Relaxed structures: ZnO

In ZnO, every Zn atom was replaced by Mg, Ni or Cd. Each began in the structure of ZnO, and the atoms and the lattice relaxed within its symmetry.

NiO (P63/mmc), spin-polarized, unstable to distortion according to a learned potential, relaxed in PBEsol (Quantum ESPRESSO):
{"group": "P6_3/mmc", "cell": {"a": 3.397, "c": 4.003}, "sites": [["Ni", "2d", "1/3", "2/3", 0.75], ["O", "2c", "1/3", "2/3", 0.25]]}

NiO (P63mc), held on the lattice of ZnO, relaxed in PBEsol (Quantum ESPRESSO):
{"group": "P6_3mc", "cell": {"a": 3.232, "c": 5.216}, "sites": [["Ni", "2b", "1/3", "2/3", 0.005], ["O", "2b", "1/3", "2/3", 0.3753]]}
